Relaxed structures: Ca2ScNbO6

In Ca2ScNbO6, every Ca atom was replaced by Mg, Ba or Pb. Each began in the structure of Ca2ScNbO6, and the atoms and the lattice relaxed within its symmetry.

Pb2ScNbO6 (Pmm2), held on the lattice of Ca2ScNbO6, relaxed in PBEsol (Quantum ESPRESSO):
{"group": "Pmm2", "cell": {"a": 3.941, "b": 7.907, "c": 4.199}, "sites": [["Nb", "1a", 0, 0, 0.8878], ["O", "1a", 0, 0, 0.4519], ["O", "1b", 0, 0.5, 0.4305], ["O", "1c", 0.5, 0, 0.9623], ["O", "1d", 0.5, 0.5, 0.9775], ["O", "2g", 0, 0.24, 0.9777], ["Pb", "2h", 0.5, 0.2759, 0.3564], ["Sc", "1b", 0, 0.5, 0.9019]]}
